Relaxed structures: CaY2TiP4

In CaY2TiP4, every Y atom was replaced by Sc, La, Dy or Lu. Each began in the structure of CaY2TiP4, and the atoms and the lattice relaxed within its symmetry.

CaSc2TiP4 (P2/m), relaxed in PBEsol (VASP):
{"group": "P2/m", "cell": {"a": 6.409, "b": 3.707, "c": 6.513, "beta": 108.83}, "sites": [["Ca", "1a", 0, 0, 0], ["P", "2m", 0.244, 0, 0.7325], ["P", "2n", 0.2559, 0.5, 0.2708], ["Sc", "1e", 0.5, 0.5, 0], ["Sc", "1g", 0.5, 0, 0.5], ["Ti", "1f", 0, 0.5, 0.5]]}

CaLa2TiP4 (P2/m), relaxed in PBEsol (VASP):
{"group": "P2/m", "cell": {"a": 6.79, "b": 3.993, "c": 6.993, "beta": 109.36}, "sites": [["Ca", "1a", 0, 0, 0], ["La", "1e", 0.5, 0.5, 0], ["La", "1g", 0.5, 0, 0.5], ["P", "2m", 0.2148, 0, 0.7214], ["P", "2n", 0.2231, 0.5, 0.2657], ["Ti", "1f", 0, 0.5, 0.5]]}

CaLu2TiP4 (P2/m), relaxed in PBEsol (VASP):
{"group": "P2/m", "cell": {"a": 6.521, "b": 3.783, "c": 6.64, "beta": 108.91}, "sites": [["Ca", "1a", 0, 0, 0], ["Lu", "1e", 0.5, 0.5, 0], ["Lu", "1g", 0.5, 0, 0.5], ["P", "2m", 0.2356, 0, 0.73], ["P", "2n", 0.2464, 0.5, 0.2677], ["Ti", "1f", 0, 0.5, 0.5]]}

CaLa2TiP4 (P2/m), held on the lattice of CaY2TiP4, relaxed in r2SCAN (VASP):
{"group": "P2/m", "cell": {"a": 6.699, "b": 3.902, "c": 6.821, "beta": 109.01}, "sites": [["Ca", "1a", 0, 0, 0], ["La", "1e", 0.5, 0.5, 0], ["La", "1g", 0.5, 0, 0.5], ["P", "2m", 0.2134, 0, 0.7219], ["P", "2n", 0.2223, 0.5, 0.2629], ["Ti", "1f", 0, 0.5, 0.5]]}

CaLa2TiP4 (P2/m), held on the lattice of CaY2TiP4, relaxed in PBEsol (VASP):
{"group": "P2/m", "cell": {"a": 6.603, "b": 3.844, "c": 6.738, "beta": 109.01}, "sites": [["Ca", "1a", 0, 0, 0], ["La", "1e", 0.5, 0.5, 0], ["La", "1g", 0.5, 0, 0.5], ["P", "2m", 0.2122, 0, 0.7214], ["P", "2n", 0.2208, 0.5, 0.2621], ["Ti", "1f", 0, 0.5, 0.5]]}
